Relaxed structures: NiWO4

A uniaxial stress strained NiWO4 along [010]. Positive strain is tensile. The atoms and the rest of the lattice relaxed, so that the only stress is the imposed one.

NiWO4 (P2/c), spin-polarized, relaxed in HSE06 (VASP):
{"group": "P2/c", "cell": {"a": 4.618, "b": 5.676, "c": 4.916, "beta": 90.07}, "sites": [["Ni", "2e", 0, 0.1585, 0.75], ["O", "4g", 0.2423, 0.1241, 0.0979], ["O", "4g", 0.2822, 0.3916, 0.5681], ["W", "2f", 0.5, 0.3212, 0.25]]}

NiWO4 (P2/c), +1.5% uniaxial strain along [010], spin-polarized, relaxed in HSE06 (VASP):
{"group": "P2/c", "cell": {"a": 4.59, "b": 5.759, "c": 4.9, "beta": 90.04}, "sites": [["Ni", "2e", 0, 0.1581, 0.75], ["O", "4g", 0.2427, 0.1257, 0.4021], ["O", "4g", 0.2812, 0.3926, 0.9313], ["W", "2f", 0.5, 0.3219, 0.25]]}

NiWO4 (P2/c), +1.5% uniaxial strain along [010], spin-polarized, relaxed in PBEsol (VASP):
{"group": "P2/c", "cell": {"a": 4.501, "b": 5.71, "c": 4.891, "beta": 90.21}, "sites": [["Ni", "2e", 0, 0.1514, 0.75], ["O", "4g", 0.238, 0.1215, 0.4075], ["O", "4g", 0.2744, 0.3908, 0.9263], ["W", "2f", 0.5, 0.3238, 0.25]]}

NiWO4 (P2/c), +1.5% uniaxial strain along [010], spin-polarized, relaxed in r2SCAN (VASP):
{"group": "P2/c", "cell": {"a": 4.557, "b": 5.748, "c": 4.903, "beta": 90.21}, "sites": [["Ni", "2e", 0, 0.1554, 0.75], ["O", "4g", 0.2406, 0.1229, 0.4051], ["O", "4g", 0.2774, 0.3918, 0.9292], ["W", "2f", 0.5, 0.3214, 0.25]]}

NiWO4 (P2/c), +3% uniaxial strain along [010], spin-polarized, relaxed in HSE06 (VASP):
{"group": "P2/c", "cell": {"a": 4.565, "b": 5.844, "c": 4.883, "beta": 90.15}, "sites": [["Ni", "2e", 0, 0.1581, 0.75], ["O", "4g", 0.2431, 0.1275, 0.4024], ["O", "4g", 0.2802, 0.3935, 0.9309], ["W", "2f", 0.5, 0.3224, 0.25]]}

NiWO4 (P2/c), +3% uniaxial strain along [010], spin-polarized, relaxed in PBEsol (VASP):
{"group": "P2/c", "cell": {"a": 4.472, "b": 5.794, "c": 4.874, "beta": 90.36}, "sites": [["Ni", "2e", 0, 0.1512, 0.75], ["O", "4g", 0.2386, 0.1229, 0.4074], ["O", "4g", 0.2733, 0.392, 0.9257], ["W", "2f", 0.5, 0.324, 0.25]]}

NiWO4 (P2/c), +3% uniaxial strain along [010], spin-polarized, relaxed in r2SCAN (VASP):
{"group": "P2/c", "cell": {"a": 4.529, "b": 5.833, "c": 4.887, "beta": 90.34}, "sites": [["Ni", "2e", 0, 0.1552, 0.75], ["O", "4g", 0.2411, 0.1245, 0.4053], ["O", "4g", 0.2764, 0.3927, 0.9287], ["W", "2f", 0.5, 0.3218, 0.25]]}

NiWO4 (P2/c), +4.5% uniaxial strain along [010], spin-polarized, relaxed in HSE06 (VASP):
{"group": "P2/c", "cell": {"a": 4.543, "b": 5.929, "c": 4.866, "beta": 90.23}, "sites": [["Ni", "2e", 0, 0.1587, 0.75], ["O", "4g", 0.2436, 0.1294, 0.4028], ["O", "4g", 0.2793, 0.3944, 0.9306], ["W", "2f", 0.5, 0.3228, 0.25]]}

NiWO4 (P2/c), +4.5% uniaxial strain along [010], spin-polarized, relaxed in PBEsol (VASP):
{"group": "P2/c", "cell": {"a": 4.446, "b": 5.878, "c": 4.857, "beta": 90.49}, "sites": [["Ni", "2e", 0, 0.1513, 0.75], ["O", "4g", 0.2391, 0.1244, 0.4076], ["O", "4g", 0.2723, 0.3931, 0.9252], ["W", "2f", 0.5, 0.3242, 0.25]]}

NiWO4 (P2/c), +4.5% uniaxial strain along [010], spin-polarized, relaxed in r2SCAN (VASP):
{"group": "P2/c", "cell": {"a": 4.505, "b": 5.918, "c": 4.87, "beta": 90.46}, "sites": [["Ni", "2e", 0, 0.1553, 0.75], ["O", "4g", 0.2416, 0.1261, 0.4055], ["O", "4g", 0.2754, 0.3935, 0.9282], ["W", "2f", 0.5, 0.3221, 0.25]]}

NiWO4 (P2/c), +4.5% uniaxial strain along [010], other dimensions held, spin-polarized, relaxed in HSE06 (VASP):
{"group": "P2/c", "cell": {"a": 4.618, "b": 5.929, "c": 4.916, "beta": 90.09}, "sites": [["Ni", "2e", 0, 0.1601, 0.75], ["O", "4g", 0.2439, 0.1312, 0.0984], ["O", "4g", 0.2832, 0.3932, 0.5673], ["W", "2f", 0.5, 0.323, 0.25]]}

NiWO4 (P2/c), +4.5% uniaxial strain along [010], other dimensions held, spin-polarized, relaxed in PBEsol (VASP):
{"group": "P2/c", "cell": {"a": 4.532, "b": 5.878, "c": 4.907, "beta": 90.05}, "sites": [["Ni", "2e", 0, 0.1515, 0.75], ["O", "4g", 0.2389, 0.1262, 0.406], ["O", "4g", 0.2773, 0.3916, 0.9277], ["W", "2f", 0.5, 0.3242, 0.25]]}

NiWO4 (P2/c), +4.5% uniaxial strain along [010], other dimensions held, spin-polarized, relaxed in r2SCAN (VASP):
{"group": "P2/c", "cell": {"a": 4.586, "b": 5.918, "c": 4.92, "beta": 90.06}, "sites": [["Ni", "2e", 0, 0.1561, 0.75], ["O", "4g", 0.2417, 0.1278, 0.404], ["O", "4g", 0.2798, 0.3922, 0.9305], ["W", "2f", 0.5, 0.3222, 0.25]]}
